Relaxed structures: Li2CaSiO4

Films of Li2CaSiO4 with (100) faces were cut to different thicknesses. Each has the bulk's composition, and bare surfaces. The in-plane lattice was held at the bulk's, and all atoms relaxed.

The (100) surface of Li2CaSiO4 (I-42m), 5.0 Å film, relaxed in r2SCAN (VASP):
16
Lattice="5.0322 0 0 0 6.4543 0 0 0 17.4489" pbc="T T F"
O 1.833 2.007 6.575
O 3.199 4.447 6.575
Ca 2.516 0 7.188
Si 2.516 3.227 7.383
Li 0.399 1.976 7.8
Li 4.633 4.479 7.8
O 3.698 2.601 8.39
O 1.334 3.853 8.39
O 1.182 0.626 9.059
O 3.85 5.828 9.059
Li 2.915 1.252 9.649
Li 2.117 5.203 9.649
Si 0 0 10.066
Ca 0 3.227 10.261
O 4.349 1.22 10.874
O 0.683 5.235 10.874

The (100) surface of Li2CaSiO4 (I-42m), 7.6 Å film, relaxed in r2SCAN (VASP):
24
Lattice="5.0322 0 0 0 6.4543 0 0 0 19.9656" pbc="T T F"
O 1.805 1.996 6.528
O 3.227 4.458 6.528
Si 2.516 3.227 7.303
Ca 2.516 0 7.424
Li 0.278 1.929 7.56
Li 4.754 4.525 7.56
O 3.63 2.481 8.311
O 1.402 3.973 8.311
O 0.982 0.923 9.046
O 4.05 5.531 9.046
Si 0 0 9.983
Li 2.516 1.698 9.983
Ca 0 3.227 9.983
Li 2.516 4.756 9.983
O 4.05 0.923 10.92
O 0.982 5.531 10.92
O 1.402 2.481 11.655
O 3.63 3.973 11.655
Li 4.754 1.929 12.406
Li 0.278 4.525 12.406
Ca 2.516 0 12.542
Si 2.516 3.227 12.663
O 3.227 1.996 13.438
O 1.805 4.458 13.438

The (100) surface of Li2CaSiO4 (I-42m), 7.6 Å film, relaxed in PBEsol (VASP):
24
Lattice="5.0333 0 0 0 6.4416 0 0 0 19.9656" pbc="T T F"
O 1.819 1.973 6.53
O 3.215 4.468 6.53
Si 2.517 3.221 7.31
Ca 2.517 0 7.443
Li 0.276 1.924 7.551
Li 4.757 4.517 7.551
O 3.641 2.479 8.324
O 1.393 3.963 8.324
O 0.989 0.922 9.038
O 4.044 5.519 9.038
Si 0 0 9.983
Li 2.517 1.7 9.983
Ca 0 3.221 9.983
Li 2.517 4.742 9.983
O 4.044 0.922 10.927
O 0.989 5.519 10.927
O 1.393 2.479 11.642
O 3.641 3.963 11.642
Li 4.757 1.924 12.415
Li 0.276 4.517 12.415
Ca 2.517 0 12.522
Si 2.517 3.221 12.655
O 3.215 1.973 13.435
O 1.819 4.468 13.435

The (100) surface of Li2CaSiO4 (I-42m), 10.1 Å film, relaxed in PBEsol (VASP):
32
Lattice="5.0333 0 0 0 6.4416 0 0 0 22.4823" pbc="T T F"
O 1.851 1.975 6.559
O 3.183 4.466 6.559
Ca 2.517 0 7.358
Si 2.517 3.221 7.358
Li 0.339 1.982 7.674
Li 4.694 4.46 7.674
O 3.684 2.571 8.389
O 1.35 3.871 8.389
O 1.068 0.813 9.016
O 3.965 5.629 9.016
Li 2.594 1.676 9.859
Li 2.439 4.765 9.859
Si 0 0 9.964
Ca 0 3.221 10.193
O 4.163 1.021 10.929
O 0.871 5.421 10.929
O 1.646 2.2 11.553
O 3.387 4.242 11.553
Ca 2.517 0 12.29
Si 2.517 3.221 12.519
Li 0.078 1.544 12.623
Li 4.956 4.897 12.623
O 3.585 2.408 13.466
O 1.449 4.034 13.466
O 1.167 0.65 14.093
O 3.866 5.792 14.093
Li 2.856 1.239 14.809
Li 2.178 5.203 14.809
Si 0 0 15.124
Ca 0 3.221 15.124
O 4.367 1.245 15.923
O 0.666 5.196 15.923
